Relaxed structures: Mn3Si

The amount of Rh in Mn3Si was varied, by putting it in place of one Si atom in cells of 64, 32 and 16 atoms. In each cell the atoms and the lattice relaxed.

Mn3Si (Fm-3m), spin-polarized, relaxed in AM05 (Quantum ESPRESSO):
{"group": "Fm-3m", "cell": {"a": 5.545}, "sites": [["Mn", "4a", 0, 0, 0], ["Mn", "8c", 0.25, 0.25, 0.25], ["Si", "4b", 0, 0, 0.5]]}

Mn3Si (Fm-3m), spin-polarized, relaxed in SCAN+rVV10 (VASP) (doubtful: the run may have ended in a false, metastable or unconverged electronic or spin state):
{"group": "Fm-3m", "cell": {"a": 5.544}, "sites": [["Mn", "4a", 0, 0, 0], ["Mn", "8c", 0.25, 0.25, 0.25], ["Si", "4b", 0, 0, 0.5]]}

Mn3Si (Fm-3m), spin-polarized, relaxed in HSE12s (our DFT code) (doubtful):
{"group": "Fm-3m", "cell": {"a": 6.367}, "sites": [["Mn", "4a", 0, 0, 0], ["Mn", "8c", 0.25, 0.25, 0.25], ["Si", "4b", 0, 0, 0.5]]}

Rh substituting for Si in Mn3Si (Fm-3m), 6.25% Rh, spin-polarized, relaxed in r2SCAN (our DFT code) (doubtful):
{"group": "Im-3m", "cell": {"a": 11.356}, "sites": [["Mn", "8c", 0.25, 0.25, 0.25], ["Mn", "12d", 0, 0.25, 0.5], ["Mn", "12e", 0, 0, 0.2446], ["Mn", "16f", 0.1303, 0.1303, 0.1303], ["Mn", "48k", 0.1239, 0.1239, 0.3746], ["Rh", "2a", 0, 0, 0], ["Si", "6b", 0, 0, 0.5], ["Si", "24h", 0, 0.2539, 0.2539]]}

Rh substituting for Si in Mn3Si (Fm-3m), 6.25% Rh, spin-polarized, relaxed in PBEsol (our DFT code) (doubtful):
{"group": "Im-3m", "cell": {"a": 11.137}, "sites": [["Mn", "8c", 0.25, 0.25, 0.25], ["Mn", "12d", 0, 0.25, 0.5], ["Mn", "12e", 0, 0, 0.2424], ["Mn", "16f", 0.1289, 0.1289, 0.1289], ["Mn", "48k", 0.1239, 0.1239, 0.374], ["Rh", "2a", 0, 0, 0], ["Si", "6b", 0, 0, 0.5], ["Si", "24h", 0, 0.2522, 0.2522]]}

Rh substituting for Si in Mn3Si (Fm-3m), 6.25% Rh, spin-polarized, relaxed in r2SCAN+rVV10 (our DFT code) (doubtful):
{"group": "Im-3m", "cell": {"a": 11.583}, "sites": [["Mn", "8c", 0.25, 0.25, 0.25], ["Mn", "12d", 0, 0.25, 0.5], ["Mn", "12e", 0, 0, 0.2525], ["Mn", "16f", 0.1261, 0.1261, 0.1261], ["Mn", "48k", 0.125, 0.125, 0.3746], ["Rh", "2a", 0, 0, 0], ["Si", "6b", 0, 0, 0.5], ["Si", "24h", 0, 0.2511, 0.2511]]}

Rh substituting for Si in Mn3Si (Fm-3m), 12.5% Rh, spin-polarized, relaxed in r2SCAN (our DFT code) (doubtful: the cells may be in different spin or electronic states, so their differences needn't come from the stated change):
{"group": "Fm-3m", "cell": {"a": 11.649}, "sites": [["Mn", "8c", 0.25, 0.25, 0.25], ["Mn", "24e", 0, 0, 0.2481], ["Mn", "32f", 0.1253, 0.1253, 0.1253], ["Mn", "32f", 0.1262, 0.1262, 0.3738], ["Rh", "4b", 0, 0, 0.5], ["Si", "4a", 0, 0, 0], ["Si", "24d", 0, 0.25, 0.25]]}

Rh substituting for Si in Mn3Si (Fm-3m), 12.5% Rh, spin-polarized, relaxed in PBEsol (our DFT code) (doubtful):
{"group": "Fm-3m", "cell": {"a": 11.15}, "sites": [["Mn", "8c", 0.25, 0.25, 0.25], ["Mn", "24e", 0, 0, 0.2551], ["Mn", "32f", 0.1237, 0.1237, 0.1237], ["Mn", "32f", 0.1287, 0.1287, 0.3713], ["Rh", "4b", 0, 0, 0.5], ["Si", "4a", 0, 0, 0], ["Si", "24d", 0, 0.25, 0.25]]}

Rh substituting for Si in Mn3Si (Fm-3m), 12.5% Rh, spin-polarized, relaxed in r2SCAN+rVV10 (our DFT code) (doubtful):
{"group": "Fm-3m", "cell": {"a": 11.763}, "sites": [["Mn", "8c", 0.25, 0.25, 0.25], ["Mn", "24e", 0, 0, 0.2456], ["Mn", "32f", 0.1293, 0.1293, 0.3707], ["Mn", "32f", 0.1298, 0.1298, 0.1298], ["Rh", "4b", 0, 0, 0.5], ["Si", "4a", 0, 0, 0], ["Si", "24d", 0, 0.25, 0.25]]}

Rh substituting for Si in Mn3Si (Fm-3m), 25% Rh, spin-polarized, relaxed in r2SCAN (our DFT code) (doubtful):
{"group": "Pm-3m", "cell": {"a": 5.861}, "sites": [["Mn", "1a", 0, 0, 0], ["Mn", "3c", 0, 0.5, 0.5], ["Mn", "8g", 0.2469, 0.2469, 0.2469], ["Rh", "1b", 0.5, 0.5, 0.5], ["Si", "3d", 0, 0, 0.5]]}

Rh substituting for Si in Mn3Si (Fm-3m), 25% Rh, spin-polarized, relaxed in PBEsol (our DFT code):
{"group": "Pm-3m", "cell": {"a": 5.588}, "sites": [["Mn", "1a", 0, 0, 0], ["Mn", "3c", 0, 0.5, 0.5], ["Mn", "8g", 0.2444, 0.2444, 0.2444], ["Rh", "1b", 0.5, 0.5, 0.5], ["Si", "3d", 0, 0, 0.5]]}

Rh substituting for Si in Mn3Si (Fm-3m), 25% Rh, spin-polarized, relaxed in r2SCAN+rVV10 (our DFT code) (doubtful):
{"group": "Pm-3m", "cell": {"a": 5.937}, "sites": [["Mn", "1a", 0, 0, 0], ["Mn", "3c", 0, 0.5, 0.5], ["Mn", "8g", 0.2384, 0.2384, 0.2384], ["Rh", "1b", 0.5, 0.5, 0.5], ["Si", "3d", 0, 0, 0.5]]}

Rh substituting for Si in Mn3Si (Fm-3m), 25% Rh, spin-polarized, relaxed in SCAN+rVV10 (VASP) (doubtful):
{"group": "Pm-3m", "cell": {"a": 5.915}, "sites": [["Mn", "1a", 0, 0, 0], ["Mn", "3c", 0, 0.5, 0.5], ["Mn", "8g", 0.2379, 0.2379, 0.2379], ["Rh", "1b", 0.5, 0.5, 0.5], ["Si", "3d", 0, 0, 0.5]]}
